Relaxed structures: In4NAsSb2

In In4NAsSb2, every Sb atom was replaced by P or Bi. Each began in the structure of In4NAsSb2, and the atoms and the lattice relaxed within its symmetry.

In4NAsP2 (P3m1), relaxed in PBEsol (VASP):
{"group": "P3m1", "cell": {"a": 4.033, "c": 13.298}, "sites": [["As", "1a", 0, 0, 0.4342], ["In", "1a", 0, 0, 0.2364], ["In", "1a", 0, 0, 0.7755], ["In", "1c", "2/3", "1/3", 0.5147], ["In", "1c", "2/3", "1/3", 0.9758], ["N", "1a", 0, 0, 0.9382], ["P", "1c", "2/3", "1/3", 0.1685], ["P", "1c", "2/3", "1/3", 0.7047]]}

In4NAsBi2 (P3m1), unstable to distortion according to a learned potential, relaxed in PBEsol (VASP):
{"group": "P3m1", "cell": {"a": 4.242, "c": 14.832}, "sites": [["As", "1a", 0, 0, 0.4371], ["Bi", "1c", "2/3", "1/3", 0.1645], ["Bi", "1c", "2/3", "1/3", 0.6951], ["In", "1a", 0, 0, 0.2599], ["In", "1a", 0, 0, 0.7937], ["In", "1c", "2/3", "1/3", 0.4991], ["In", "1c", "2/3", "1/3", 0.9614], ["N", "1a", 0, 0, 0.9373]]}

In4NAsBi2 (P3m1), held on the lattice of In4NAsSb2, relaxed in r2SCAN (VASP):
{"group": "P3m1", "cell": {"a": 4.267, "c": 14.326}, "sites": [["As", "1a", 0, 0, 0.4382], ["Bi", "1c", "2/3", "1/3", 0.1656], ["Bi", "1c", "2/3", "1/3", 0.6963], ["In", "1a", 0, 0, 0.2569], ["In", "1a", 0, 0, 0.7911], ["In", "1c", "2/3", "1/3", 0.4973], ["In", "1c", "2/3", "1/3", 0.963], ["N", "1a", 0, 0, 0.9395]]}

In4NAsBi2 (P3m1), held on the lattice of In4NAsSb2, relaxed in PBEsol (VASP):
{"group": "P3m1", "cell": {"a": 4.227, "c": 14.345}, "sites": [["As", "1a", 0, 0, 0.4378], ["Bi", "1c", "2/3", "1/3", 0.1639], ["Bi", "1c", "2/3", "1/3", 0.6958], ["In", "1a", 0, 0, 0.2578], ["In", "1a", 0, 0, 0.7929], ["In", "1c", "2/3", "1/3", 0.4979], ["In", "1c", "2/3", "1/3", 0.9614], ["N", "1a", 0, 0, 0.9405]]}
